Computed properties of ZrSn3Se7S (Cm)

ZrSn3Se7S was built from SnSe2 (P-3m1) by replacing 25% of the Sn by Zr in an ordered pattern, then replacing 12.5% of the Se by S in an ordered pattern.

How was it computed?
We optimised the atoms and lattice with plane-wave r2SCAN+D3(BJ) in VASP, keeping the symmetry. We then ran the hybrid HSE06 (VASP) on the result.

Computing times, on virtual CPUs of a shared server
Method | k-points | One run
r2SCAN+D3(BJ) (VASP) | 4×4×4 | not given
r2SCAN+D3(BJ) (GPAW) | 4×4×4 | 5.7 min on 8 CPUs
r2SCAN (VASP) | 4×4×4 | not given
HSE06 (VASP) | 2×2×2 | not given
One run is the wall time to compute the 12-atom cell from scratch, at fixed geometry with those k-points, plus any analysis of its bands, orbitals and charges, which differs between methods.

The HSE06 k-mesh misses a band edge, which was reached by a step of 0.09 eV along the r2SCAN+D3(BJ) bands. The formation energy's elemental references include the S8 molecule.

What does the calculation predict?
Band gap (eV): r2SCAN+D3(BJ) gives 0.52, HSE06 gives 0.89
Formation energy (eV/atom): r2SCAN+D3(BJ) gives −0.698
Volume per atom (Å³): r2SCAN+D3(BJ) gives 25.91
Harmonic-mean electron mass (m_e): r2SCAN+D3(BJ) gives 0.480

In r2SCAN+D3(BJ) the gap is indirect; the valence edge is mainly Se p; the conduction edge is mainly Se p and Sn s. Local-orbital LDA in the program CP2K disagrees on the band gap, giving 0.09 eV. PBE+D3(BJ) in the program GPAW disagrees on the band gap, giving 0.18 eV.

What is known of its stability?
At 0 K, the machine-learned potential PET-MAD-S 1.6+D3(BJ) finds no imaginary vibration in a supercell of 24 atoms.

Where are the atoms?
data_ZrSn3Se7S
_symmetry_space_group_name_H-M 'Cm'
_symmetry_Int_Tables_number 8
_cell_length_a 13.197
_cell_length_b 7.618
_cell_length_c 6.186
_cell_angle_alpha 90
_cell_angle_beta 90.47
_cell_angle_gamma 90
loop_
_atom_site_label
_atom_site_fract_x
_atom_site_fract_y
_atom_site_fract_z
S1 0.8296 0 0.7657
Se1 0.3339 0 0.7486
Se2 0.0855 0.2522 0.7411
Se3 0.4199 0.2545 0.254
Se4 0.6689 0 0.2536
Se5 0.1617 0 0.2524
Zr1 0.993 0 0.9695
Sn1 0.5006 0 0.0032
Sn2 0.2507 0.2463 0.0084